Relaxed structures: GaAl4BP6

A uniaxial stress strained GaAl4BP6 along [010]. Positive strain is tensile. Indices refer to the conventional cell of the ordered crystal (Cm). The atoms and the rest of the lattice relaxed, so that the only stress is the imposed one.

GaAl4BP6 (Cm), relaxed in PBEsol (VASP):
{"group": "Cm", "cell": {"a": 19.586, "b": 3.725, "c": 6.177, "beta": 90.06}, "sites": [["Al", "2a", 0.0611, 0.5, 0.0043], ["Al", "2a", 0.2174, 0, 0.9996], ["Al", "2a", 0.3899, 0.5, 0.9951], ["Al", "2a", 0.4493, 0, 0.5007], ["B", "2a", 0.113, 0, 0.501], ["Ga", "2a", 0.2706, 0.5, 0.4942], ["P", "2a", 0.0682, 0.5, 0.6121], ["P", "2a", 0.1112, 0, 0.1742], ["P", "2a", 0.2078, 0, 0.6152], ["P", "2a", 0.2776, 0.5, 0.1166], ["P", "2a", 0.386, 0.5, 0.617], ["P", "2a", 0.4479, 0, 0.12]]}

GaAl4BP6 (Cm), +1% uniaxial strain along [010], relaxed in r2SCAN (VASP):
{"group": "Cm", "cell": {"a": 19.543, "b": 3.775, "c": 6.179, "beta": 90.13}, "sites": [["Al", "2a", 0.0604, 0.5, 0.0062], ["Al", "2a", 0.2177, 0, 0.9998], ["Al", "2a", 0.3897, 0.5, 0.9958], ["Al", "2a", 0.449, 0, 0.5002], ["B", "2a", 0.1136, 0, 0.4999], ["Ga", "2a", 0.2712, 0.5, 0.4946], ["P", "2a", 0.0676, 0.5, 0.6139], ["P", "2a", 0.1108, 0, 0.1711], ["P", "2a", 0.2089, 0, 0.6151], ["P", "2a", 0.277, 0.5, 0.1156], ["P", "2a", 0.3872, 0.5, 0.6178], ["P", "2a", 0.4468, 0, 0.12]]}

GaAl4BP6 (Cm), +1% uniaxial strain along [010], relaxed in PBEsol (VASP):
{"group": "Cm", "cell": {"a": 19.526, "b": 3.762, "c": 6.169, "beta": 90.08}, "sites": [["Al", "2a", 0.061, 0.5, 0.0049], ["Al", "2a", 0.2174, 0, 0.9999], ["Al", "2a", 0.3899, 0.5, 0.9956], ["Al", "2a", 0.4494, 0, 0.5012], ["B", "2a", 0.1132, 0, 0.5006], ["Ga", "2a", 0.2707, 0.5, 0.4946], ["P", "2a", 0.0685, 0.5, 0.6123], ["P", "2a", 0.1107, 0, 0.1737], ["P", "2a", 0.2083, 0, 0.6147], ["P", "2a", 0.2771, 0.5, 0.116], ["P", "2a", 0.3865, 0.5, 0.6168], ["P", "2a", 0.4474, 0, 0.1197]]}

GaAl4BP6 (Cm), +2% uniaxial strain along [010], relaxed in r2SCAN (VASP):
{"group": "Cm", "cell": {"a": 19.485, "b": 3.812, "c": 6.172, "beta": 90.17}, "sites": [["Al", "2a", 0.0603, 0.5, 0.0068], ["Al", "2a", 0.2178, 0, 0.0001], ["Al", "2a", 0.3897, 0.5, 0.9963], ["Al", "2a", 0.4491, 0, 0.5007], ["B", "2a", 0.1139, 0, 0.4995], ["Ga", "2a", 0.2713, 0.5, 0.4948], ["P", "2a", 0.0679, 0.5, 0.6142], ["P", "2a", 0.1103, 0, 0.1707], ["P", "2a", 0.2093, 0, 0.6146], ["P", "2a", 0.2765, 0.5, 0.115], ["P", "2a", 0.3878, 0.5, 0.6175], ["P", "2a", 0.4462, 0, 0.1198]]}

GaAl4BP6 (Cm), +2% uniaxial strain along [010], relaxed in PBEsol (VASP):
{"group": "Cm", "cell": {"a": 19.465, "b": 3.799, "c": 6.16, "beta": 90.11}, "sites": [["Al", "2a", 0.0609, 0.5, 0.0054], ["Al", "2a", 0.2174, 0, 0.0002], ["Al", "2a", 0.3899, 0.5, 0.9961], ["Al", "2a", 0.4494, 0, 0.5016], ["B", "2a", 0.1135, 0, 0.5003], ["Ga", "2a", 0.2708, 0.5, 0.495], ["P", "2a", 0.0688, 0.5, 0.6125], ["P", "2a", 0.1101, 0, 0.1732], ["P", "2a", 0.2087, 0, 0.6142], ["P", "2a", 0.2766, 0.5, 0.1155], ["P", "2a", 0.3871, 0.5, 0.6165], ["P", "2a", 0.4468, 0, 0.1195]]}

GaAl4BP6 (Cm), +3% uniaxial strain along [010], relaxed in r2SCAN (VASP):
{"group": "Cm", "cell": {"a": 19.426, "b": 3.85, "c": 6.164, "beta": 90.2}, "sites": [["Al", "2a", 0.0602, 0.5, 0.0074], ["Al", "2a", 0.2178, 0, 0.0003], ["Al", "2a", 0.3897, 0.5, 0.9967], ["Al", "2a", 0.4491, 0, 0.5012], ["B", "2a", 0.1142, 0, 0.499], ["Ga", "2a", 0.2714, 0.5, 0.495], ["P", "2a", 0.0682, 0.5, 0.6145], ["P", "2a", 0.1098, 0, 0.1702], ["P", "2a", 0.2098, 0, 0.6142], ["P", "2a", 0.276, 0.5, 0.1144], ["P", "2a", 0.3883, 0.5, 0.6173], ["P", "2a", 0.4456, 0, 0.1197]]}

GaAl4BP6 (Cm), +3% uniaxial strain along [010], relaxed in PBEsol (VASP):
{"group": "Cm", "cell": {"a": 19.402, "b": 3.836, "c": 6.152, "beta": 90.14}, "sites": [["Al", "2a", 0.0608, 0.5, 0.006], ["Al", "2a", 0.2174, 0, 0.0005], ["Al", "2a", 0.3899, 0.5, 0.9967], ["Al", "2a", 0.4494, 0, 0.5021], ["B", "2a", 0.1137, 0, 0.4999], ["Ga", "2a", 0.2709, 0.5, 0.4953], ["P", "2a", 0.0692, 0.5, 0.6127], ["P", "2a", 0.1096, 0, 0.1727], ["P", "2a", 0.2092, 0, 0.6138], ["P", "2a", 0.276, 0.5, 0.1149], ["P", "2a", 0.3877, 0.5, 0.6162], ["P", "2a", 0.4461, 0, 0.1192]]}

GaAl4BP6 (Cm), +3% uniaxial strain along [010], other dimensions held, relaxed in r2SCAN (VASP):
{"group": "Cm", "cell": {"a": 19.601, "b": 3.85, "c": 6.187, "beta": 90.1}, "sites": [["Al", "2a", 0.0602, 0.5, 0.0078], ["Al", "2a", 0.2179, 0, 0.0005], ["Al", "2a", 0.3897, 0.5, 0.9967], ["Al", "2a", 0.449, 0, 0.501], ["B", "2a", 0.1142, 0, 0.499], ["Ga", "2a", 0.2713, 0.5, 0.4949], ["P", "2a", 0.0679, 0.5, 0.6144], ["P", "2a", 0.1103, 0, 0.1701], ["P", "2a", 0.2094, 0, 0.6143], ["P", "2a", 0.2763, 0.5, 0.1144], ["P", "2a", 0.3879, 0.5, 0.6173], ["P", "2a", 0.4459, 0, 0.1195]]}

GaAl4BP6 (Cm), +3% uniaxial strain along [010], other dimensions held, relaxed in PBEsol (VASP):
{"group": "Cm", "cell": {"a": 19.586, "b": 3.836, "c": 6.177, "beta": 90.06}, "sites": [["Al", "2a", 0.0607, 0.5, 0.0066], ["Al", "2a", 0.2175, 0, 0.0007], ["Al", "2a", 0.3898, 0.5, 0.9966], ["Al", "2a", 0.4493, 0, 0.5019], ["B", "2a", 0.1138, 0, 0.4998], ["Ga", "2a", 0.2708, 0.5, 0.4951], ["P", "2a", 0.0688, 0.5, 0.6127], ["P", "2a", 0.1101, 0, 0.1726], ["P", "2a", 0.2088, 0, 0.6139], ["P", "2a", 0.2764, 0.5, 0.1148], ["P", "2a", 0.3873, 0.5, 0.6163], ["P", "2a", 0.4465, 0, 0.1191]]}
